Relaxed structures: Al3AsSb2

A uniaxial stress strained Al3AsSb2 along [11-20]. Positive strain is tensile. The atoms and the rest of the lattice relaxed, so that the only stress is the imposed one.

Al3AsSb2 (P3m1), relaxed in PBE (VASP):
{"group": "P3m1", "cell": {"a": 4.278, "c": 21.157}, "sites": [["Al", "1a", 0, 0, 0.177], ["Al", "1a", 0, 0, 0.5039], ["Al", "1a", 0, 0, 0.8304], ["Al", "1c", "2/3", "1/3", 0.0035], ["Al", "1c", "2/3", "1/3", 0.3301], ["Al", "1c", "2/3", "1/3", 0.6569], ["As", "1a", 0, 0, 0.2952], ["As", "1a", 0, 0, 0.6221], ["Sb", "1a", 0, 0, 0.9578], ["Sb", "1c", "2/3", "1/3", 0.1309], ["Sb", "1c", "2/3", "1/3", 0.4577], ["Sb", "1c", "2/3", "1/3", 0.7847]]}

Al3AsSb2 (P3m1), -3% uniaxial strain along [11-20], relaxed in PBE (VASP):
{"group": "Cm", "cell": {"a": 7.48, "b": 4.15, "c": 21.249, "beta": 90.0}, "sites": [["Al", "2a", 0.3331, 0, 0.004], ["Al", "2a", 0.335, 0, 0.6571], ["Al", "2a", 0.335, 0, 0.3304], ["Al", "2a", 0.4995, 0.5, 0.8308], ["Al", "2a", 0.4996, 0.5, 0.5043], ["Al", "2a", 0.4997, 0.5, 0.1775], ["As", "2a", 0.0047, 0, 0.6218], ["As", "2a", 0.0047, 0, 0.295], ["Sb", "2a", 0.0046, 0, 0.9574], ["Sb", "2a", 0.3279, 0, 0.7841], ["Sb", "2a", 0.3281, 0, 0.4572], ["Sb", "2a", 0.3282, 0, 0.1305]]}

Al3AsSb2 (P3m1), -1.5% uniaxial strain along [11-20], relaxed in PBE (VASP):
{"group": "Cm", "cell": {"a": 7.445, "b": 4.214, "c": 21.204, "beta": 90.0}, "sites": [["Al", "2a", 0.3332, 0, 0.0037], ["Al", "2a", 0.3342, 0, 0.657], ["Al", "2a", 0.3343, 0, 0.3302], ["Al", "2a", 0.4996, 0.5, 0.8306], ["Al", "2a", 0.4998, 0.5, 0.5041], ["Al", "2a", 0.4998, 0.5, 0.1773], ["As", "2a", 0.0023, 0, 0.622], ["As", "2a", 0.0024, 0, 0.2951], ["Sb", "2a", 0.0023, 0, 0.9576], ["Sb", "2a", 0.3305, 0, 0.7844], ["Sb", "2a", 0.3307, 0, 0.4575], ["Sb", "2a", 0.3308, 0, 0.1307]]}

Al3AsSb2 (P3m1), +1.5% uniaxial strain along [11-20], relaxed in PBE (VASP):
{"group": "Cm", "cell": {"a": 7.374, "b": 4.342, "c": 21.108, "beta": 90.0}, "sites": [["Al", "2a", 0.1668, 0.5, 0.9967], ["Al", "2a", 0.1675, 0.5, 0.3432], ["Al", "2a", 0.1675, 0.5, 0.6701], ["Al", "2a", 0.4996, 0.5, 0.1698], ["Al", "2a", 0.4997, 0.5, 0.4963], ["Al", "2a", 0.4999, 0.5, 0.8232], ["As", "2a", 0.0022, 0, 0.3778], ["As", "2a", 0.0023, 0, 0.7047], ["Sb", "2a", 0.0026, 0, 0.042], ["Sb", "2a", 0.1638, 0.5, 0.2151], ["Sb", "2a", 0.1639, 0.5, 0.5421], ["Sb", "2a", 0.1641, 0.5, 0.869]]}

Al3AsSb2 (P3m1), +3% uniaxial strain along [11-20], relaxed in PBE (VASP):
{"group": "Cm", "cell": {"a": 7.337, "b": 4.407, "c": 21.06, "beta": 90.01}, "sites": [["Al", "2a", 0.0001, 0, 0.8231], ["Al", "2a", 0.1663, 0.5, 0.9968], ["Al", "2a", 0.1682, 0.5, 0.6702], ["Al", "2a", 0.1683, 0.5, 0.3436], ["Al", "2a", 0.4995, 0.5, 0.4964], ["Al", "2a", 0.4995, 0.5, 0.17], ["As", "2a", 0.0045, 0, 0.3777], ["As", "2a", 0.0045, 0, 0.7044], ["Sb", "2a", 0.0048, 0, 0.0419], ["Sb", "2a", 0.1612, 0.5, 0.215], ["Sb", "2a", 0.1612, 0.5, 0.5419], ["Sb", "2a", 0.1618, 0.5, 0.8687]]}

Al3AsSb2 (P3m1), +3% uniaxial strain along [11-20], other dimensions held, relaxed in PBE (VASP):
{"group": "Cm", "cell": {"a": 7.41, "b": 4.407, "c": 21.157, "beta": 90.0}, "sites": [["Al", "2a", 0.0003, 0, 0.1767], ["Al", "2a", 0.1661, 0.5, 0.0032], ["Al", "2a", 0.1677, 0.5, 0.6566], ["Al", "2a", 0.1677, 0.5, 0.3299], ["Al", "2a", 0.4997, 0.5, 0.5035], ["Al", "2a", 0.4999, 0.5, 0.83], ["As", "2a", 0.003, 0, 0.6222], ["As", "2a", 0.0031, 0, 0.2954], ["Sb", "2a", 0.0032, 0, 0.9582], ["Sb", "2a", 0.1628, 0.5, 0.4582], ["Sb", "2a", 0.1629, 0.5, 0.7851], ["Sb", "2a", 0.1633, 0.5, 0.1313]]}
